ZrSn3Se5Te3 (P3m1)

ZrSn3Se5Te3 was built from ZrPt3Se5Te3 (P3m1; itself made from PtSe2 by substitution) by replacing Pt by Sn.

We optimised the atoms and lattice with plane-wave rev-vdW-DF2 in VASP, keeping the symmetry. We then ran r2SCAN (GPAW) on the result.

Computing times, on virtual CPUs of a shared server
Method | k-points | One run
rev-vdW-DF2 (VASP) | 10×10×2 | not given
r2SCAN (GPAW) | 10×10×2 | 45 min on 8 CPUs
HSE03 (VASP) | 6×6×1 | not given
One run is the wall time to compute the 12-atom cell from scratch, at fixed geometry with those k-points, plus any analysis of its bands, orbitals and charges, which differs between methods.

The density of states is a broadened average over interpolated bands, and can be 20% or more from the value at the Fermi level itself. A review of the runs doubts the density of states, as the average over energy may be far from the value at the Fermi level itself, and can even change the other way.

The crystal is trigonal (P3m1). Its primitive cell in fractional coordinates:
a, b, c = 3.91, 3.91, 25.47 Å; α, β, γ = 90°, 90°, 120°
Se 0.6667 0.3333 0.1825
Se 0.3333 0.6667 0.0674
Se 0.3333 0.6667 0.3074
Se 0.3333 0.6667 0.5648
Se 0.6667 0.3333 0.9471
Zr 0 0 0.0075
Te 0.6667 0.3333 0.4264
Te 0.6667 0.3333 0.676
Te 0.3333 0.6667 0.8245
Sn 0 0 0.2446
Sn 0 0 0.5013
Sn 0 0 0.7506

Property | rev-vdW-DF2 | r2SCAN
Formation energy (eV/atom) | −0.478 | n/a
Volume per atom (Å³) | 28.10 | n/a
Density of states within 0.4 eV of E_F (states/eV per atom) | 0.36 | 0.28

It has no band gap in rev-vdW-DF2.